Relaxed structures: GaAlPAs

Biaxial strain was applied to GaAlPAs in the (0001) plane. Positive strain is tensile. Indices refer to the conventional cell of the ordered crystal (P3m1). The atoms and the rest of the lattice relaxed, so that the only stress is the imposed one.

GaAlPAs (P3m1), relaxed in PBEsol (VASP):
{"group": "P3m1", "cell": {"a": 3.925, "c": 12.901}, "sites": [["Al", "1b", "1/3", "2/3", 0.9924], ["Al", "1c", "2/3", "1/3", 0.7494], ["As", "1b", "1/3", "2/3", 0.1836], ["As", "1c", "2/3", "1/3", 0.4404], ["Ga", "1b", "1/3", "2/3", 0.5072], ["Ga", "1c", "2/3", "1/3", 0.2504], ["P", "1b", "1/3", "2/3", 0.6907], ["P", "1c", "2/3", "1/3", 0.9339]]}

GaAlPAs (P3m1), relaxed in LDA (GPAW):
{"group": "P3m1", "cell": {"a": 3.903, "c": 12.838}, "sites": [["Al", "1b", "1/3", "2/3", 0.9924], ["Al", "1c", "2/3", "1/3", 0.7497], ["As", "1b", "1/3", "2/3", 0.183], ["As", "1c", "2/3", "1/3", 0.4401], ["Ga", "1b", "1/3", "2/3", 0.507], ["Ga", "1c", "2/3", "1/3", 0.2502], ["P", "1b", "1/3", "2/3", 0.6914], ["P", "1c", "2/3", "1/3", 0.9341]]}

GaAlPAs (P3m1), -1% biaxial strain in the (0001) plane, relaxed in PBEsol (VASP):
{"group": "P3m1", "cell": {"a": 3.886, "c": 12.961}, "sites": [["Al", "1b", "1/3", "2/3", 0.993], ["Al", "1c", "2/3", "1/3", 0.7498], ["As", "1b", "1/3", "2/3", 0.1831], ["As", "1c", "2/3", "1/3", 0.4399], ["Ga", "1b", "1/3", "2/3", 0.5077], ["Ga", "1c", "2/3", "1/3", 0.2511], ["P", "1b", "1/3", "2/3", 0.69], ["P", "1c", "2/3", "1/3", 0.9333]]}

GaAlPAs (P3m1), -1% biaxial strain in the (0001) plane, relaxed in LDA (GPAW):
{"group": "P3m1", "cell": {"a": 3.864, "c": 12.9}, "sites": [["Al", "1b", "1/3", "2/3", 0.9931], ["Al", "1c", "2/3", "1/3", 0.7502], ["As", "1b", "1/3", "2/3", 0.1825], ["As", "1c", "2/3", "1/3", 0.4396], ["Ga", "1b", "1/3", "2/3", 0.5076], ["Ga", "1c", "2/3", "1/3", 0.2509], ["P", "1b", "1/3", "2/3", 0.6907], ["P", "1c", "2/3", "1/3", 0.9335]]}

GaAlPAs (P3m1), -0.5% biaxial strain in the (0001) plane, relaxed in PBEsol (VASP):
{"group": "P3m1", "cell": {"a": 3.905, "c": 12.931}, "sites": [["Al", "1b", "1/3", "2/3", 0.9927], ["Al", "1c", "2/3", "1/3", 0.7496], ["As", "1b", "1/3", "2/3", 0.1834], ["As", "1c", "2/3", "1/3", 0.4402], ["Ga", "1b", "1/3", "2/3", 0.5075], ["Ga", "1c", "2/3", "1/3", 0.2508], ["P", "1b", "1/3", "2/3", 0.6904], ["P", "1c", "2/3", "1/3", 0.9336]]}

GaAlPAs (P3m1), -0.5% biaxial strain in the (0001) plane, relaxed in LDA (GPAW):
{"group": "P3m1", "cell": {"a": 3.884, "c": 12.868}, "sites": [["Al", "1b", "1/3", "2/3", 0.9927], ["Al", "1c", "2/3", "1/3", 0.7499], ["As", "1b", "1/3", "2/3", 0.1828], ["As", "1c", "2/3", "1/3", 0.4398], ["Ga", "1b", "1/3", "2/3", 0.5073], ["Ga", "1c", "2/3", "1/3", 0.2505], ["P", "1b", "1/3", "2/3", 0.6911], ["P", "1c", "2/3", "1/3", 0.9338]]}

GaAlPAs (P3m1), +0.5% biaxial strain in the (0001) plane, relaxed in PBEsol (VASP):
{"group": "P3m1", "cell": {"a": 3.945, "c": 12.872}, "sites": [["Al", "1b", "1/3", "2/3", 0.992], ["Al", "1c", "2/3", "1/3", 0.7491], ["As", "1b", "1/3", "2/3", 0.1838], ["As", "1c", "2/3", "1/3", 0.4407], ["Ga", "1b", "1/3", "2/3", 0.507], ["Ga", "1c", "2/3", "1/3", 0.2501], ["P", "1b", "1/3", "2/3", 0.691], ["P", "1c", "2/3", "1/3", 0.9342]]}

GaAlPAs (P3m1), +0.5% biaxial strain in the (0001) plane, relaxed in LDA (GPAW):
{"group": "P3m1", "cell": {"a": 3.923, "c": 12.807}, "sites": [["Al", "1b", "1/3", "2/3", 0.9921], ["Al", "1c", "2/3", "1/3", 0.7495], ["As", "1b", "1/3", "2/3", 0.1833], ["As", "1c", "2/3", "1/3", 0.4404], ["Ga", "1b", "1/3", "2/3", 0.5068], ["Ga", "1c", "2/3", "1/3", 0.2499], ["P", "1b", "1/3", "2/3", 0.6917], ["P", "1c", "2/3", "1/3", 0.9344]]}

GaAlPAs (P3m1), +1% biaxial strain in the (0001) plane, relaxed in PBEsol (VASP):
{"group": "P3m1", "cell": {"a": 3.964, "c": 12.845}, "sites": [["Al", "1b", "1/3", "2/3", 0.9917], ["Al", "1c", "2/3", "1/3", 0.749], ["As", "1b", "1/3", "2/3", 0.184], ["As", "1c", "2/3", "1/3", 0.441], ["Ga", "1b", "1/3", "2/3", 0.5068], ["Ga", "1c", "2/3", "1/3", 0.2498], ["P", "1b", "1/3", "2/3", 0.6914], ["P", "1c", "2/3", "1/3", 0.9345]]}

GaAlPAs (P3m1), +1% biaxial strain in the (0001) plane, relaxed in LDA (GPAW):
{"group": "P3m1", "cell": {"a": 3.942, "c": 12.778}, "sites": [["Al", "1b", "1/3", "2/3", 0.9918], ["Al", "1c", "2/3", "1/3", 0.7493], ["As", "1b", "1/3", "2/3", 0.1835], ["As", "1c", "2/3", "1/3", 0.4407], ["Ga", "1b", "1/3", "2/3", 0.5065], ["Ga", "1c", "2/3", "1/3", 0.2495], ["P", "1b", "1/3", "2/3", 0.692], ["P", "1c", "2/3", "1/3", 0.9347]]}

GaAlPAs (P3m1), +1% biaxial strain in the (0001) plane, other dimensions held, relaxed in PBEsol (VASP):
{"group": "P3m1", "cell": {"a": 3.964, "c": 12.901}, "sites": [["Al", "1b", "1/3", "2/3", 0.9919], ["Al", "1c", "2/3", "1/3", 0.7491], ["As", "1b", "1/3", "2/3", 0.1839], ["As", "1c", "2/3", "1/3", 0.4408], ["Ga", "1b", "1/3", "2/3", 0.5069], ["Ga", "1c", "2/3", "1/3", 0.25], ["P", "1b", "1/3", "2/3", 0.6912], ["P", "1c", "2/3", "1/3", 0.9342]]}

GaAlPAs (P3m1), +1% biaxial strain in the (0001) plane, other dimensions held, relaxed in LDA (GPAW):
{"group": "P3m1", "cell": {"a": 3.942, "c": 12.838}, "sites": [["Al", "1b", "1/3", "2/3", 0.992], ["Al", "1c", "2/3", "1/3", 0.7494], ["As", "1b", "1/3", "2/3", 0.1834], ["As", "1c", "2/3", "1/3", 0.4405], ["Ga", "1b", "1/3", "2/3", 0.5067], ["Ga", "1c", "2/3", "1/3", 0.2498], ["P", "1b", "1/3", "2/3", 0.6918], ["P", "1c", "2/3", "1/3", 0.9344]]}
